Relaxed structures: Hg

In pure Hg, one Hg atom in 27 (11-fold site) was replaced by Mg or Cd. All runs used one cell of 27 atoms, in which the atoms and the lattice relaxed.

Mg substituting for Hg (11-fold site) in Hg (P6/mmm), 1 in 27, relaxed in PBEsol (VASP) (doubtful):
{"group": "P-62m", "cell": {"a": 9.05, "c": 9.13}, "sites": [["Hg", "2c", "1/3", "2/3", 0], ["Hg", "2e", 0, 0, 0.327], ["Hg", "3f", 0, 0.6743, 0], ["Hg", "3g", 0, 0.3196, 0.5], ["Hg", "4h", "1/3", "2/3", 0.3329], ["Hg", "6i", 0, 0.3276, 0.1658], ["Hg", "6i", 0, 0.6589, 0.3338], ["Mg", "1a", 0, 0, 0]]}
